Relaxed structures: Ga3AlN3As

In Ga3AlN3As, every Al atom was replaced by B or Sb. Each began in the structure of Ga3AlN3As, and the atoms and the lattice relaxed within its symmetry.

Ga3AlN3As (P3m1), relaxed in AM05 (VASP):
{"group": "P3m1", "cell": {"a": 3.305, "c": 11.367}, "sites": [["Al", "1b", "1/3", "2/3", 0.4567], ["As", "1b", "1/3", "2/3", 0.6758], ["Ga", "1b", "1/3", "2/3", 0.0159], ["Ga", "1c", "2/3", "1/3", 0.2398], ["Ga", "1c", "2/3", "1/3", 0.7935], ["N", "1b", "1/3", "2/3", 0.1895], ["N", "1c", "2/3", "1/3", 0.4144], ["N", "1c", "2/3", "1/3", 0.9644]]}

Ga3AlN3As (P3m1), relaxed in r2SCAN-L (VASP):
{"group": "P3m1", "cell": {"a": 3.346, "c": 11.283}, "sites": [["Al", "1b", "1/3", "2/3", 0.4585], ["As", "1b", "1/3", "2/3", 0.6775], ["Ga", "1b", "1/3", "2/3", 0.0142], ["Ga", "1c", "2/3", "1/3", 0.2402], ["Ga", "1c", "2/3", "1/3", 0.7896], ["N", "1b", "1/3", "2/3", 0.1901], ["N", "1c", "2/3", "1/3", 0.4171], ["N", "1c", "2/3", "1/3", 0.9628]]}

Ga3BN3As (P3m1), unstable to distortion according to a learned potential, relaxed in PBEsol (our DFT code):
{"group": "P3m1", "cell": {"a": 2.944, "c": 13.377}, "sites": [["As", "1b", "1/3", "2/3", 0.5919], ["B", "1b", "1/3", "2/3", 0.4323], ["Ga", "1b", "1/3", "2/3", 0.0486], ["Ga", "1c", "2/3", "1/3", 0.2502], ["Ga", "1c", "2/3", "1/3", 0.8452], ["N", "1b", "1/3", "2/3", 0.1926], ["N", "1c", "2/3", "1/3", 0.3975], ["N", "1c", "2/3", "1/3", 0.9916]]}

Ga3BN3As (P3m1), unstable to distortion according to a learned potential, relaxed in AM05 (VASP):
{"group": "P3m1", "cell": {"a": 2.942, "c": 13.476}, "sites": [["As", "1b", "1/3", "2/3", 0.5888], ["B", "1b", "1/3", "2/3", 0.4302], ["Ga", "1b", "1/3", "2/3", 0.0501], ["Ga", "1c", "2/3", "1/3", 0.2496], ["Ga", "1c", "2/3", "1/3", 0.8488], ["N", "1b", "1/3", "2/3", 0.1928], ["N", "1c", "2/3", "1/3", 0.3957], ["N", "1c", "2/3", "1/3", 0.9939]]}

Ga3BN3As (P3m1), unstable to distortion according to a learned potential, relaxed in r2SCAN+SOC (our DFT code):
{"group": "P3m1", "cell": {"a": 2.955, "c": 13.659}, "sites": [["As", "1b", "1/3", "2/3", 0.584], ["B", "1b", "1/3", "2/3", 0.4281], ["Ga", "1b", "1/3", "2/3", 0.0521], ["Ga", "1c", "2/3", "1/3", 0.2488], ["Ga", "1c", "2/3", "1/3", 0.8537], ["N", "1b", "1/3", "2/3", 0.1933], ["N", "1c", "2/3", "1/3", 0.3929], ["N", "1c", "2/3", "1/3", 0.9971]]}

Ga3BN3As (P3m1), unstable to distortion according to a learned potential, relaxed in r2SCAN-L (VASP):
{"group": "P3m1", "cell": {"a": 2.967, "c": 13.657}, "sites": [["As", "1b", "1/3", "2/3", 0.5849], ["B", "1b", "1/3", "2/3", 0.4289], ["Ga", "1b", "1/3", "2/3", 0.0516], ["Ga", "1c", "2/3", "1/3", 0.2489], ["Ga", "1c", "2/3", "1/3", 0.8524], ["N", "1b", "1/3", "2/3", 0.1933], ["N", "1c", "2/3", "1/3", 0.3936], ["N", "1c", "2/3", "1/3", 0.9965]]}

Ga3BN3As (P3m1), unstable to distortion according to a learned potential, relaxed in HSE06 (our DFT code):
{"group": "P3m1", "cell": {"a": 2.95, "c": 13.644}, "sites": [["As", "1b", "1/3", "2/3", 0.584], ["B", "1b", "1/3", "2/3", 0.4279], ["Ga", "1b", "1/3", "2/3", 0.0521], ["Ga", "1c", "2/3", "1/3", 0.2491], ["Ga", "1c", "2/3", "1/3", 0.8535], ["N", "1b", "1/3", "2/3", 0.1934], ["N", "1c", "2/3", "1/3", 0.3932], ["N", "1c", "2/3", "1/3", 0.9968]]}

Ga3SbN3As (P3m1), relaxed in PBEsol (our DFT code):
{"group": "P3m1", "cell": {"a": 3.253, "c": 13.43}, "sites": [["As", "1b", "1/3", "2/3", 0.7201], ["Ga", "1b", "1/3", "2/3", 0.0245], ["Ga", "1c", "2/3", "1/3", 0.216], ["Ga", "1c", "2/3", "1/3", 0.8336], ["N", "1b", "1/3", "2/3", 0.1688], ["N", "1c", "2/3", "1/3", 0.3597], ["N", "1c", "2/3", "1/3", 0.9777], ["Sb", "1b", "1/3", "2/3", 0.4495]]}

Ga3SbN3As (P3m1), relaxed in AM05 (VASP):
{"group": "P3m1", "cell": {"a": 3.25, "c": 13.595}, "sites": [["As", "1b", "1/3", "2/3", 0.7252], ["Ga", "1b", "1/3", "2/3", 0.0253], ["Ga", "1c", "2/3", "1/3", 0.2144], ["Ga", "1c", "2/3", "1/3", 0.8369], ["N", "1b", "1/3", "2/3", 0.1677], ["N", "1c", "2/3", "1/3", 0.3561], ["N", "1c", "2/3", "1/3", 0.9791], ["Sb", "1b", "1/3", "2/3", 0.4452]]}

Ga3SbN3As (P3m1), relaxed in r2SCAN+SOC (our DFT code):
{"group": "P3m1", "cell": {"a": 3.272, "c": 13.682}, "sites": [["As", "1b", "1/3", "2/3", 0.731], ["Ga", "1b", "1/3", "2/3", 0.0252], ["Ga", "1c", "2/3", "1/3", 0.2125], ["Ga", "1c", "2/3", "1/3", 0.8384], ["N", "1b", "1/3", "2/3", 0.1672], ["N", "1c", "2/3", "1/3", 0.354], ["N", "1c", "2/3", "1/3", 0.9803], ["Sb", "1b", "1/3", "2/3", 0.4413]]}

Ga3SbN3As (P3m1), relaxed in r2SCAN-L (VASP):
{"group": "P3m1", "cell": {"a": 3.284, "c": 13.667}, "sites": [["As", "1b", "1/3", "2/3", 0.7289], ["Ga", "1b", "1/3", "2/3", 0.0249], ["Ga", "1c", "2/3", "1/3", 0.2133], ["Ga", "1c", "2/3", "1/3", 0.8368], ["N", "1b", "1/3", "2/3", 0.1677], ["N", "1c", "2/3", "1/3", 0.3555], ["N", "1c", "2/3", "1/3", 0.9797], ["Sb", "1b", "1/3", "2/3", 0.4431]]}

Ga3SbN3As (P3m1), relaxed in HSE06 (our DFT code):
{"group": "P3m1", "cell": {"a": 3.262, "c": 13.744}, "sites": [["As", "1b", "1/3", "2/3", 0.7303], ["Ga", "1b", "1/3", "2/3", 0.0261], ["Ga", "1c", "2/3", "1/3", 0.2129], ["Ga", "1c", "2/3", "1/3", 0.8398], ["N", "1b", "1/3", "2/3", 0.1669], ["N", "1c", "2/3", "1/3", 0.3537], ["N", "1c", "2/3", "1/3", 0.9805], ["Sb", "1b", "1/3", "2/3", 0.4398]]}

Ga3SbN3As (P3m1), held on the lattice of Ga3AlN3As, relaxed in r2SCAN (our DFT code):
{"group": "P3m1", "cell": {"a": 3.34, "c": 11.217}, "sites": [["As", "1b", "1/3", "2/3", 0.711], ["Ga", "1b", "1/3", "2/3", 0.0116], ["Ga", "1c", "2/3", "1/3", 0.2085], ["Ga", "1c", "2/3", "1/3", 0.8169], ["N", "1b", "1/3", "2/3", 0.1802], ["N", "1c", "2/3", "1/3", 0.3763], ["N", "1c", "2/3", "1/3", 0.9853], ["Sb", "1b", "1/3", "2/3", 0.4601]]}

Ga3SbN3As (P3m1), held on the lattice of Ga3AlN3As, relaxed in PBEsol (our DFT code):
{"group": "P3m1", "cell": {"a": 3.308, "c": 11.365}, "sites": [["As", "1b", "1/3", "2/3", 0.7059], ["Ga", "1b", "1/3", "2/3", 0.0134], ["Ga", "1c", "2/3", "1/3", 0.2109], ["Ga", "1c", "2/3", "1/3", 0.8185], ["N", "1b", "1/3", "2/3", 0.1794], ["N", "1c", "2/3", "1/3", 0.3755], ["N", "1c", "2/3", "1/3", 0.984], ["Sb", "1b", "1/3", "2/3", 0.4624]]}

Ga3SbN3As (P3m1), held on the lattice of Ga3AlN3As, relaxed in AM05 (VASP):
{"group": "P3m1", "cell": {"a": 3.306, "c": 11.366}, "sites": [["As", "1b", "1/3", "2/3", 0.706], ["Ga", "1b", "1/3", "2/3", 0.0135], ["Ga", "1c", "2/3", "1/3", 0.2109], ["Ga", "1c", "2/3", "1/3", 0.8189], ["N", "1b", "1/3", "2/3", 0.1791], ["N", "1c", "2/3", "1/3", 0.3751], ["N", "1c", "2/3", "1/3", 0.9839], ["Sb", "1b", "1/3", "2/3", 0.4627]]}

Ga3SbN3As (P3m1), held on the lattice of Ga3AlN3As, relaxed in r2SCAN+SOC (our DFT code):
{"group": "P3m1", "cell": {"a": 3.34, "c": 11.217}, "sites": [["As", "1b", "1/3", "2/3", 0.711], ["Ga", "1b", "1/3", "2/3", 0.0116], ["Ga", "1c", "2/3", "1/3", 0.2084], ["Ga", "1c", "2/3", "1/3", 0.8169], ["N", "1b", "1/3", "2/3", 0.1802], ["N", "1c", "2/3", "1/3", 0.3763], ["N", "1c", "2/3", "1/3", 0.9854], ["Sb", "1b", "1/3", "2/3", 0.4601]]}

Ga3SbN3As (P3m1), held on the lattice of Ga3AlN3As, relaxed in r2SCAN-L (VASP):
{"group": "P3m1", "cell": {"a": 3.346, "c": 11.282}, "sites": [["As", "1b", "1/3", "2/3", 0.7099], ["Ga", "1b", "1/3", "2/3", 0.012], ["Ga", "1c", "2/3", "1/3", 0.2097], ["Ga", "1c", "2/3", "1/3", 0.8164], ["N", "1b", "1/3", "2/3", 0.18], ["N", "1c", "2/3", "1/3", 0.3766], ["N", "1c", "2/3", "1/3", 0.9844], ["Sb", "1b", "1/3", "2/3", 0.4611]]}

Ga3SbN3As (P3m1), held on the lattice of Ga3AlN3As, relaxed in HSE06 (our DFT code):
{"group": "P3m1", "cell": {"a": 3.34, "c": 11.205}, "sites": [["As", "1b", "1/3", "2/3", 0.7096], ["Ga", "1b", "1/3", "2/3", 0.0123], ["Ga", "1c", "2/3", "1/3", 0.2084], ["Ga", "1c", "2/3", "1/3", 0.8182], ["N", "1b", "1/3", "2/3", 0.1806], ["N", "1c", "2/3", "1/3", 0.3764], ["N", "1c", "2/3", "1/3", 0.9862], ["Sb", "1b", "1/3", "2/3", 0.4582]]}
